Relaxed structures: Cs2RbScF6

In Cs2RbScF6, every Sc atom was replaced by In, La or Bi. Each began in the structure of Cs2RbScF6, and the atoms and the lattice relaxed within its symmetry.

Cs2RbScF6 (Fm-3m), relaxed in SOGGA (VASP):
{"group": "Fm-3m", "cell": {"a": 9.323}, "sites": [["Cs", "8c", 0.25, 0.25, 0.25], ["F", "24e", 0, 0, 0.2837], ["Rb", "4a", 0, 0, 0], ["Sc", "4b", 0, 0, 0.5]]}

Cs2RbScF6 (Fm-3m), relaxed in BLYP (SIESTA):
{"group": "Fm-3m", "cell": {"a": 9.509}, "sites": [["Cs", "8c", 0.25, 0.25, 0.25], ["F", "24e", 0, 0, 0.2844], ["Rb", "4a", 0, 0, 0], ["Sc", "4b", 0, 0, 0.5]]}

Cs2RbInF6 (Fm-3m), unstable to distortion according to a learned potential, relaxed in HSE06 (our DFT code):
{"group": "Fm-3m", "cell": {"a": 9.545}, "sites": [["Cs", "8c", 0.25, 0.25, 0.25], ["F", "24e", 0, 0, 0.2819], ["In", "4b", 0, 0, 0.5], ["Rb", "4a", 0, 0, 0]]}

Cs2RbInF6 (Fm-3m), unstable to distortion according to a learned potential, relaxed in SOGGA (VASP):
{"group": "Fm-3m", "cell": {"a": 9.428}, "sites": [["Cs", "8c", 0.25, 0.25, 0.25], ["F", "24e", 0, 0, 0.2789], ["In", "4b", 0, 0, 0.5], ["Rb", "4a", 0, 0, 0]]}

Cs2RbInF6 (Fm-3m), unstable to distortion according to a learned potential, relaxed in BLYP (SIESTA):
{"group": "Fm-3m", "cell": {"a": 9.64}, "sites": [["Cs", "8c", 0.25, 0.25, 0.25], ["F", "24e", 0, 0, 0.2786], ["In", "4b", 0, 0, 0.5], ["Rb", "4a", 0, 0, 0]]}

Cs2RbLaF6 (Fm-3m), unstable to distortion according to a learned potential, relaxed in PBEsol (our DFT code):
{"group": "Fm-3m", "cell": {"a": 9.89}, "sites": [["Cs", "8c", 0.25, 0.25, 0.25], ["F", "24e", 0, 0, 0.2678], ["La", "4b", 0, 0, 0.5], ["Rb", "4a", 0, 0, 0]]}

Cs2RbLaF6 (Fm-3m), unstable to distortion according to a learned potential, relaxed in r2SCAN (our DFT code):
{"group": "Fm-3m", "cell": {"a": 9.941}, "sites": [["Cs", "8c", 0.25, 0.25, 0.25], ["F", "24e", 0, 0, 0.2676], ["La", "4b", 0, 0, 0.5], ["Rb", "4a", 0, 0, 0]]}

Cs2RbLaF6 (Fm-3m), unstable to distortion according to a learned potential, relaxed in SOGGA (VASP):
{"group": "Fm-3m", "cell": {"a": 9.874}, "sites": [["Cs", "8c", 0.25, 0.25, 0.25], ["F", "24e", 0, 0, 0.2679], ["La", "4b", 0, 0, 0.5], ["Rb", "4a", 0, 0, 0]]}

Cs2RbLaF6 (Fm-3m), unstable to distortion according to a learned potential, relaxed in BLYP (SIESTA):
{"group": "Fm-3m", "cell": {"a": 10.061}, "sites": [["Cs", "8c", 0.25, 0.25, 0.25], ["F", "24e", 0, 0, 0.2678], ["La", "4b", 0, 0, 0.5], ["Rb", "4a", 0, 0, 0]]}

Cs2RbBiF6 (Fm-3m), unstable to distortion according to a learned potential, relaxed in HSE06 (our DFT code):
{"group": "Fm-3m", "cell": {"a": 9.897}, "sites": [["Bi", "4b", 0, 0, 0.5], ["Cs", "8c", 0.25, 0.25, 0.25], ["F", "24e", 0, 0, 0.2721], ["Rb", "4a", 0, 0, 0]]}

Cs2RbBiF6 (Fm-3m), unstable to distortion according to a learned potential, relaxed in PBEsol (our DFT code):
{"group": "Fm-3m", "cell": {"a": 9.782}, "sites": [["Bi", "4b", 0, 0, 0.5], ["Cs", "8c", 0.25, 0.25, 0.25], ["F", "24e", 0, 0, 0.2698], ["Rb", "4a", 0, 0, 0]]}

Cs2RbBiF6 (Fm-3m), unstable to distortion according to a learned potential, relaxed in SOGGA (VASP):
{"group": "Fm-3m", "cell": {"a": 9.771}, "sites": [["Bi", "4b", 0, 0, 0.5], ["Cs", "8c", 0.25, 0.25, 0.25], ["F", "24e", 0, 0, 0.2697], ["Rb", "4a", 0, 0, 0]]}

Cs2RbBiF6 (Fm-3m), unstable to distortion according to a learned potential, relaxed in BLYP (SIESTA):
{"group": "Fm-3m", "cell": {"a": 9.944}, "sites": [["Bi", "4b", 0, 0, 0.5], ["Cs", "8c", 0.25, 0.25, 0.25], ["F", "24e", 0, 0, 0.2686], ["Rb", "4a", 0, 0, 0]]}
